Relaxed structures: Hf2N2O

In Hf2N2O, a fraction x of the O atoms was replaced by S. Every composition used one cell of 10 atoms with 2 of these sites, and the atoms and the lattice relaxed.

Hf2N2O (I4/mmm), relaxed in r2SCAN (our DFT code):
{"group": "I4/mmm", "cell": {"a": 3.991, "c": 10.853}, "sites": [["Hf", "4e", 0, 0, 0.179], ["N", "4d", 0, 0.5, 0.25], ["O", "2a", 0, 0, 0]]}

Hf2N2O (I4/mmm), relaxed in PBEsol (our DFT code):
{"group": "I4/mmm", "cell": {"a": 3.976, "c": 10.829}, "sites": [["Hf", "4e", 0, 0, 0.1791], ["N", "4d", 0, 0.5, 0.25], ["O", "2a", 0, 0, 0]]}

Hf4N4SO (Cmmm), unstable to distortion according to a learned potential, relaxed in PBEsol (our DFT code):
{"group": "Cmmm", "cell": {"a": 5.623, "b": 11.637, "c": 5.617}, "sites": [["Hf", "4i", 0, 0.1965, 0], ["Hf", "4j", 0, 0.3272, 0.5], ["N", "8m", 0.25, 0.25, 0.257], ["O", "2c", 0, 0.5, 0.5], ["S", "2a", 0, 0, 0]]}

Hf4N4SO (Cmmm), unstable to distortion according to a learned potential, relaxed in LDA (SIESTA):
{"group": "Cmmm", "cell": {"a": 5.572, "b": 11.552, "c": 5.567}, "sites": [["Hf", "4i", 0, 0.1966, 0], ["Hf", "4j", 0, 0.3275, 0.5], ["N", "8m", 0.25, 0.25, 0.2574], ["O", "2c", 0, 0.5, 0.5], ["S", "2a", 0, 0, 0]]}

Hf2N2S (I4/mmm), relaxed in PBEsol (our DFT code):
{"group": "I4/mmm", "cell": {"a": 3.962, "c": 12.582}, "sites": [["Hf", "4e", 0, 0, 0.1888], ["N", "4d", 0, 0.5, 0.25], ["S", "2a", 0, 0, 0]]}

Hf2N2S (I4/mmm), relaxed in LDA (SIESTA):
{"group": "I4/mmm", "cell": {"a": 3.926, "c": 12.49}, "sites": [["Hf", "4e", 0, 0, 0.1886], ["N", "4d", 0, 0.5, 0.25], ["S", "2a", 0, 0, 0]]}
